Mo3Ru3Co2 (Pmm2)

The starting structure is that of Ru (P6_3/mmc), with 3/8 of the Ru replaced by Mo and 1/4 of the Ru replaced by Co in one ordered arrangement.

We optimised the atoms and lattice with plane-wave PBEsol in VASP, keeping the symmetry. We then ran r2SCAN (VASP) on the result. For comparison we relaxed it with the machine-learned potential MACE-MPA-0.

Computing times, on virtual CPUs of a shared AMD EPYC server
Method | k-points | One run
PBEsol (VASP) | 14×9×4 | not given
r2SCAN (VASP) | 14×9×4 | not given
MACE-MPA-0 | n/a | under 1 s on 1 CPU
PBEsol+DMFT (w2dynamics) | 14×8×4 | 32 min on 16 CPUs
One run is the wall time to compute the 8-atom cell from scratch, at fixed geometry with those k-points, plus any analysis of its bands, orbitals and charges, which differs between methods. DMFT's k-points and times are for primitive cells, which can have fewer atoms, and one run covers its bands and all the iterations of its loop.

The density of states is a broadened average over interpolated bands, and can be 20% or more from the value at the Fermi level itself. Bulk Mo3Ru3Co2 was computed with parallel spins. At its relaxed geometry under PBEsol, one antiparallel start ends within 15 meV per magnetic atom, so the true order is left open.

data_Mo3Ru3Co2
_symmetry_space_group_name_H-M 'Pmm2'
_symmetry_Int_Tables_number 25
_cell_length_a 2.695
_cell_length_b 4.284
_cell_length_c 9.264
_cell_angle_alpha 90
_cell_angle_beta 90
_cell_angle_gamma 90
loop_
_atom_site_label
_atom_site_fract_x
_atom_site_fract_y
_atom_site_fract_z
Co1 0 0.5 0.8355
Co2 0.5 0 0.9112
Mo1 0 0.5 0.3325
Mo2 0.5 0 0.4256
Mo3 0.5 0.5 0.0627
Ru1 0.5 0.5 0.5942
Ru2 0 0 0.6813
Ru3 0 0 0.1569

Property | PBEsol | MACE-MPA-0 | r2SCAN
Formation energy (eV/atom) | 0.162 | 0.135 | n/a
Spin moment per atom (μB) | 0.15 | n/a | 0.34
Volume per atom (Å³) | 13.37 | 13.86 | n/a
Bulk modulus (GPa) | n/a | 257 | n/a
Density of states at E_F (states/eV per atom) | 1.15 | n/a | 1.08

It has no band gap in PBEsol, and the states at the Fermi level are mainly Co d, Ru d and Mo d. Dynamical mean-field theory (PBEsol+DMFT in w2dynamics; U = 7.3 eV and J = 0.88 eV on Co d; U = 3.2 eV and J = 0.53 eV on Mo d; U = 4.7 eV and J = 0.62 eV on Ru d) describes the paramagnet at 600 K. Such results depend on U and J. The paramagnet is a Fermi liquid. It has a mass enhancement of 1.4 and no large unscreened d moment.

At 0 K, MACE-MPA-0 finds no imaginary vibration in a supercell of 64 atoms. In PBEsol it is unstable against its elements.